LaGe2SbTe5 (P3m1)

LaGe2SbTe5 was built from YGe2SbTe5 (P3m1; itself made from Ge2Sb2Te5 by substitution) by replacing Y by La.

rev-vdW-DF2: plane-wave DFT (VASP), gave the structure
HSEsol: hybrid DFT (VASP), at the rev-vdW-DF2 geometry

Computing times, on virtual CPUs of a shared server
Method | k-points | One run
rev-vdW-DF2 (VASP) | 7×7×2 | not given
r2SCAN (GPAW) | 7×7×2 | 20 min on 4 CPUs
HSEsol (VASP) | 4×4×1 | not given
One run is the wall time to compute the 9-atom cell from scratch, at fixed geometry with those k-points, plus any analysis of its bands, orbitals and charges, which differs between methods.

The HSEsol k-mesh misses a band edge, which was reached by a step of 0.23 eV along the rev-vdW-DF2 bands. Spin-orbit coupling is left out of the properties listed below, though the crystal holds Te.

data_LaGe2SbTe5
_symmetry_space_group_name_H-M 'P3m1'
_symmetry_Int_Tables_number 156
_cell_length_a 4.342
_cell_length_b 4.342
_cell_length_c 17.367
_cell_angle_alpha 90
_cell_angle_beta 90
_cell_angle_gamma 120
loop_
_atom_site_label
_atom_site_fract_x
_atom_site_fract_y
_atom_site_fract_z
Ge1 0.3333 0.6667 0.1064
Ge2 0.6667 0.3333 0.9092
La1 0 0 0.681
Sb1 0 0 0.3173
Te1 0 0 0.0004
Te2 0.6667 0.3333 0.196
Te3 0.3333 0.6667 0.8026
Te4 0.3333 0.6667 0.4128
Te5 0.6667 0.3333 0.5743

La has 6 Te at 3.12 to 3.28 Å; Ge has 6 Te at 2.95 to 3.12 Å; Sb has 6 Te at 3.01 to 3.27 Å.

Property | Method and value
Band gap (eV) | rev-vdW-DF2 gives 0.60, HSEsol gives 0.87
Formation energy (eV/atom) | rev-vdW-DF2 gives −0.468
Volume per atom (Å³) | rev-vdW-DF2 gives 31.50

In rev-vdW-DF2 the gap is indirect; the valence edge is mainly Te p; the conduction edge is mainly Ge p and Sb p.